Relaxed structures: Ga2Al2AsSb3

Films of Ga2Al2AsSb3 with (010) faces were cut to different thicknesses. Each has the bulk's composition, and bare surfaces. Indices refer to the conventional cell of the ordered crystal (Cm). The in-plane lattice was held at the bulk's, and all atoms relaxed.

Ga2Al2AsSb3 (Cm), relaxed in HSE06 (VASP):
{"group": "Cm", "cell": {"a": 14.149, "b": 4.268, "c": 7.392, "beta": 100.11}, "sites": [["Al", "2a", 0.2552, 0, 0.7664], ["Al", "2a", 0.4887, 0.5, 0.9977], ["As", "2a", 0.3111, 0.5, 0.9363], ["Ga", "2a", 0.0035, 0.5, 0.4998], ["Ga", "2a", 0.2525, 0.5, 0.2368], ["Sb", "2a", 0.0614, 0.5, 0.1818], ["Sb", "2a", 0.064, 0, 0.6938], ["Sb", "2a", 0.3136, 0, 0.4374]]}

Ga2Al2AsSb3 (Cm), relaxed in r2SCAN (VASP):
{"group": "Cm", "cell": {"a": 14.147, "b": 4.271, "c": 7.389, "beta": 100.16}, "sites": [["Al", "2a", 0.2553, 0, 0.7668], ["Al", "2a", 0.4885, 0.5, 0.9978], ["As", "2a", 0.311, 0.5, 0.9364], ["Ga", "2a", 0.0036, 0.5, 0.4996], ["Ga", "2a", 0.2526, 0.5, 0.2368], ["Sb", "2a", 0.0615, 0.5, 0.1819], ["Sb", "2a", 0.0639, 0, 0.6936], ["Sb", "2a", 0.3137, 0, 0.4371]]}

The (010) surface of Ga2Al2AsSb3 (Cm), 4.3 Å film, relaxed in HSE06 (VASP):
16
Lattice="7.3924 0.0048 0 -2.493 13.9278 0 0 0 15.1322" pbc="T T F"
Sb 1.39 1.053 6.147
Sb 1.394 11.467 6.141
Sb 3.901 7.923 6.164
As 6.348 4.487 6.475
Al 3.552 10.338 7.216
Ga 1.015 13.843 7.241
Ga 0.961 3.38 7.343
Al 5.958 6.724 7.348
Ga -0.286 10.344 7.79
Al 4.712 13.688 7.784
Al 4.798 3.374 7.916
Ga 2.261 6.88 7.891
As 5.102 11.451 8.657
Sb 5.147 0.959 8.968
Sb 2.64 4.503 8.991
Sb 0.143 8.017 8.985

The (010) surface of Ga2Al2AsSb3 (Cm), 4.3 Å film, relaxed in PBEsol (VASP):
16
Lattice="7.3686 -0.0001 0 -2.4941 13.8919 0 0 0 15.1322" pbc="T T F"
Sb 1.394 1.046 6.145
Sb 3.886 7.912 6.143
Sb 1.384 11.446 6.16
As 6.338 4.469 6.421
Ga 0.949 3.365 7.337
Al 5.924 6.689 7.349
Al 3.532 10.305 7.257
Ga 0.995 13.808 7.274
Ga -0.299 10.311 7.795
Al 4.677 13.635 7.783
Al 4.779 3.359 7.876
Ga 2.242 6.862 7.858
As 5.091 11.415 8.711
Sb 5.133 0.967 8.989
Sb 2.631 4.5 8.972
Sb 0.147 7.992 8.988

The (010) surface of Ga2Al2AsSb3 (Cm), 4.3 Å film, relaxed in r2SCAN (VASP):
16
Lattice="7.3894 0.0019 0 -2.4976 13.9247 0 0 0 15.1322" pbc="T T F"
Sb 1.386 11.469 6.138
Sb 1.393 1.059 6.151
Sb 3.893 7.914 6.159
As 6.349 4.48 6.483
Al 3.546 10.333 7.212
Ga 1.005 13.839 7.245
Al 5.955 6.717 7.344
Ga 0.959 3.379 7.352
Ga -0.29 10.341 7.781
Al 4.706 13.679 7.788
Al 4.794 3.37 7.92
Ga 2.254 6.877 7.888
As 5.1 11.442 8.65
Sb 5.141 0.952 8.973
Sb 2.635 4.507 8.995
Sb 0.144 8.021 8.982

The (010) surface of Ga2Al2AsSb3 (Cm), 6.4 Å film, relaxed in HSE06 (VASP):
24
Lattice="7.3924 0.0048 0 -2.493 13.9278 0 0 0 17.2643" pbc="T T F"
Sb 1.091 0.841 6.206
Sb 3.739 7.84 6.18
Sb 1.204 11.281 6.23
As 6.138 4.354 6.401
Ga 0.916 3.38 6.944
Al 6.018 6.721 6.922
Ga 0.958 13.822 6.877
Al 3.6 10.364 6.976
Al 0.175 0.011 8.632
Sb 5.082 1.019 8.632
Al 5.225 3.717 8.632
Sb 2.64 4.519 8.632
Ga 2.777 7.199 8.632
Sb 0.21 7.97 8.632
Ga 0.124 10.65 8.632
As 5.093 11.426 8.632
Ga 0.916 3.38 10.32
Al 6.018 6.721 10.342
Al 3.6 10.364 10.288
Ga 0.958 13.822 10.387
As 6.138 4.354 10.864
Sb 1.204 11.281 11.034
Sb 1.091 0.841 11.058
Sb 3.739 7.84 11.085

The (010) surface of Ga2Al2AsSb3 (Cm), 6.4 Å film, relaxed in PBEsol (VASP):
24
Lattice="7.3686 -0.0001 0 -2.4941 13.8919 0 0 0 17.2643" pbc="T T F"
Sb 1.081 0.843 6.199
Sb 3.711 7.805 6.169
Sb 1.171 11.244 6.227
As 6.116 4.327 6.38
Al 5.992 6.694 6.943
Ga 0.93 13.776 6.899
Ga 0.908 3.367 6.968
Al 3.567 10.328 6.993
Al 0.192 0.018 8.632
Sb 5.066 1.015 8.632
Al 5.236 3.72 8.632
Sb 2.642 4.52 8.632
Ga 2.799 7.201 8.632
Sb 0.229 7.961 8.632
Ga 0.129 10.634 8.632
As 5.082 11.391 8.632
Ga 0.908 3.367 10.296
Al 5.992 6.694 10.321
Al 3.567 10.328 10.272
Ga 0.93 13.776 10.366
As 6.116 4.327 10.885
Sb 1.171 11.244 11.037
Sb 1.081 0.843 11.065
Sb 3.711 7.805 11.095

The (010) surface of Ga2Al2AsSb3 (Cm), 6.4 Å film, relaxed in r2SCAN (VASP):
24
Lattice="7.3894 0.0019 0 -2.4976 13.9247 0 0 0 17.2643" pbc="T T F"
Sb 1.089 0.844 6.2
Sb 3.732 7.834 6.174
Sb 1.193 11.279 6.227
As 6.14 4.348 6.398
Ga 0.916 3.379 6.941
Al 6.017 6.715 6.913
Ga 0.945 13.817 6.874
Al 3.596 10.364 6.969
Al 0.172 0.007 8.632
Sb 5.072 1.012 8.632
Al 5.229 3.715 8.632
Sb 2.639 4.517 8.632
Ga 2.777 7.198 8.632
Sb 0.209 7.968 8.632
Ga 0.122 10.648 8.632
As 5.088 11.416 8.632
Ga 0.916 3.379 10.323
Al 3.596 10.364 10.295
Al 6.017 6.715 10.352
Ga 0.945 13.817 10.39
As 6.14 4.348 10.867
Sb 1.193 11.279 11.038
Sb 1.089 0.844 11.065
Sb 3.732 7.834 11.09

The (010) surface of Ga2Al2AsSb3 (Cm), 8.5 Å film, relaxed in HSE06 (VASP):
32
Lattice="7.3924 0.0048 0 -2.493 13.9278 0 0 0 19.3965" pbc="T T F"
Sb 1.14 0.845 6.121
Sb 3.709 7.847 6.12
Sb 1.2 11.288 6.236
As 6.127 4.338 6.427
Ga 0.883 3.328 7.021
Al 5.911 6.683 7.027
Ga 0.936 13.806 6.987
Al 3.526 10.303 7.106
Ga 2.607 7.109 8.445
Ga 0.008 10.58 8.527
Al -2.346 13.884 8.455
Al 5.159 3.658 8.583
Sb 5.081 0.98 8.71
Sb 2.581 4.462 8.675
Sb 0.092 7.912 8.725
As 5.032 11.403 8.694
Sb 1.338 0.948 10.671
As 6.278 4.439 10.703
Sb 3.835 7.944 10.686
Sb 1.335 11.426 10.721
Al 3.912 10.622 10.814
Ga 1.255 3.616 10.87
Al -1.1 6.92 10.942
Ga 3.854 0.145 10.952
Al 4.772 3.339 12.29
Ga 2.182 6.842 12.409
Ga -0.363 10.292 12.375
Al 4.664 13.647 12.37
As 4.88 11.302 12.97
Sb 2.446 4.324 13.16
Sb 4.955 0.883 13.277
Sb -0.107 7.809 13.276

The (010) surface of Ga2Al2AsSb3 (Cm), 8.5 Å film, relaxed in PBEsol (VASP):
32
Lattice="7.3686 -0.0001 0 -2.4941 13.8919 0 0 0 19.3965" pbc="T T F"
Sb 1.142 0.848 6.104
Sb 3.679 7.816 6.099
Sb 1.175 11.254 6.246
As 6.104 4.314 6.397
Ga 0.871 3.313 7.036
Al 5.872 6.655 7.049
Ga 0.91 13.763 7.015
Al 3.493 10.256 7.137
Ga 2.603 7.098 8.432
Al -2.333 13.852 8.445
Ga 0.009 10.558 8.54
Al 5.154 3.654 8.572
Sb 5.067 0.973 8.724
Sb 2.574 4.456 8.671
Sb 0.095 7.9 8.736
As 5.019 11.369 8.705
Sb 1.342 0.954 10.661
As 6.266 4.424 10.691
Sb 3.82 7.919 10.673
Sb 1.326 11.402 10.725
Al 3.906 10.6 10.824
Ga 1.256 3.612 10.856
Ga 3.85 0.152 10.964
Al -1.086 6.906 10.952
Al 4.74 3.31 12.259
Al 4.625 13.601 12.347
Ga 2.157 6.817 12.381
Ga -0.376 10.259 12.361
As 4.857 11.26 12.999
Sb 2.422 4.308 13.151
Sb 4.926 0.87 13.297
Sb -0.105 7.794 13.292

The (010) surface of Ga2Al2AsSb3 (Cm), 8.5 Å film, relaxed in r2SCAN (VASP):
32
Lattice="7.3894 0.0019 0 -2.4976 13.9247 0 0 0 19.3965" pbc="T T F"
Sb 1.137 0.85 6.109
Sb 3.696 7.835 6.119
Sb 1.188 11.284 6.232
As 6.128 4.332 6.423
Ga 0.884 3.329 7.013
Al 5.911 6.677 7.011
Ga 0.924 13.802 6.968
Al 3.525 10.301 7.09
Ga 2.604 7.11 8.457
Ga 0.006 10.579 8.53
Al -2.348 13.878 8.452
Al 5.16 3.657 8.582
Sb 5.074 0.974 8.694
Sb 2.578 4.462 8.669
Sb 0.088 7.912 8.721
As 5.026 11.394 8.687
Sb 1.336 0.95 10.676
As 6.275 4.432 10.709
Sb 3.825 7.936 10.702
Sb 1.329 11.424 10.727
Al 3.912 10.62 10.815
Ga 3.853 0.147 10.939
Ga 1.255 3.617 10.866
Al -1.1 6.915 10.944
Al 4.774 3.339 12.306
Ga 2.173 6.84 12.428
Ga -0.365 10.291 12.384
Al 4.662 13.64 12.385
As 4.88 11.295 12.973
Sb 2.436 4.321 13.164
Sb 4.945 0.872 13.277
Sb -0.112 7.812 13.287

The (010) surface of Ga2Al2AsSb3 (Cm), 10.7 Å film, relaxed in HSE06 (VASP):
40
Lattice="7.3924 0.0048 0 -2.493 13.9278 0 0 0 21.5286" pbc="T T F"
Sb 1.078 0.816 6.164
Sb 3.676 7.826 6.158
Sb 1.183 11.266 6.242
As 6.082 4.3 6.467
Ga 0.901 13.789 6.937
Ga 0.851 3.31 7.019
Al 5.897 6.659 6.984
Al 3.514 10.295 7.107
Ga 2.614 7.11 8.515
Al -2.386 13.872 8.519
Sb 5.046 0.971 8.632
Al 5.13 3.64 8.643
Sb 2.566 4.458 8.642
Sb 0.1 7.912 8.619
Ga 0.014 10.572 8.552
As 5.033 11.391 8.69
Ga 3.752 0.085 10.764
Sb 1.236 0.902 10.764
Ga 1.193 3.585 10.764
As 6.224 4.413 10.764
Al -1.107 6.891 10.764
Sb 3.822 7.918 10.764
Al 3.897 10.601 10.764
Sb 1.292 11.368 10.764
As 5.033 11.391 12.839
Sb 5.046 0.971 12.897
Al 5.13 3.64 12.885
Sb 2.566 4.458 12.887
Sb 0.1 7.912 12.91
Ga 2.614 7.11 13.014
Ga 0.014 10.572 12.977
Al -2.386 13.872 13.009
Al 3.514 10.295 14.421
Ga 0.851 3.31 14.51
Al 5.897 6.659 14.545
Ga 0.901 13.789 14.591
As 6.082 4.3 15.061
Sb 1.183 11.266 15.287
Sb 1.078 0.816 15.365
Sb 3.676 7.826 15.371

The (010) surface of Ga2Al2AsSb3 (Cm), 10.7 Å film, relaxed in PBEsol (VASP):
40
Lattice="7.3686 -0.0001 0 -2.4941 13.8919 0 0 0 21.5286" pbc="T T F"
Sb 3.642 7.788 6.148
Sb 1.075 0.82 6.154
Sb 1.156 11.228 6.245
As 6.059 4.266 6.447
Ga 0.841 3.294 7.047
Al 5.86 6.624 7.004
Ga 0.872 13.741 6.96
Al 3.481 10.248 7.132
Ga 2.61 7.103 8.518
Al -2.377 13.844 8.515
Sb 5.026 0.964 8.633
Al 5.123 3.633 8.642
Sb 2.56 4.456 8.644
Sb 0.102 7.902 8.616
Ga 0.012 10.551 8.559
As 5.021 11.36 8.689
Ga 3.74 0.084 10.764
Sb 1.236 0.908 10.764
Ga 1.197 3.581 10.764
As 6.213 4.395 10.764
Al -1.096 6.876 10.764
Sb 3.808 7.898 10.764
Al 3.885 10.58 10.764
Sb 1.28 11.339 10.764
As 5.021 11.36 12.84
Sb 5.026 0.964 12.896
Al 5.123 3.633 12.886
Sb 2.56 4.456 12.884
Sb 0.102 7.902 12.913
Ga 2.61 7.103 13.011
Ga 0.012 10.551 12.969
Al -2.377 13.844 13.013
Al 3.481 10.248 14.397
Ga 0.841 3.294 14.482
Al 5.86 6.624 14.524
Ga 0.872 13.741 14.569
As 6.059 4.266 15.082
Sb 1.156 11.228 15.283
Sb 1.075 0.82 15.375
Sb 3.642 7.788 15.38

The (010) surface of Ga2Al2AsSb3 (Cm), 10.7 Å film, relaxed in r2SCAN (VASP):
40
Lattice="7.3894 0.0019 0 -2.4976 13.9247 0 0 0 21.5286" pbc="T T F"
Sb 3.669 7.815 6.149
Sb 1.079 0.819 6.153
Sb 1.17 11.265 6.237
As 6.083 4.292 6.461
Ga 0.889 13.785 6.934
Ga 0.849 3.308 7.014
Al 5.898 6.651 6.966
Al 3.51 10.292 7.091
Ga 2.612 7.11 8.515
Al -2.391 13.866 8.515
Sb 5.038 0.967 8.628
Al 5.131 3.64 8.642
Sb 2.563 4.458 8.636
Sb 0.098 7.913 8.61
Ga 0.007 10.571 8.552
As 5.024 11.383 8.683
Ga 3.747 0.084 10.764
Sb 1.236 0.903 10.764
Ga 1.197 3.585 10.764
As 6.226 4.408 10.764
Al -1.102 6.887 10.764
Sb 3.82 7.914 10.764
Al 3.893 10.599 10.764
Sb 1.283 11.367 10.764
As 5.024 11.383 12.845
Sb 5.038 0.967 12.9
Al 5.131 3.64 12.887
Sb 2.563 4.458 12.893
Sb 0.098 7.913 12.919
Ga 2.612 7.11 13.014
Ga 0.007 10.571 12.977
Al -2.391 13.866 13.014
Al 3.51 10.292 14.438
Ga 0.849 3.308 14.514
Al 5.898 6.651 14.562
Ga 0.889 13.785 14.595
As 6.083 4.292 15.067
Sb 1.17 11.265 15.292
Sb 1.079 0.819 15.376
Sb 3.669 7.815 15.38
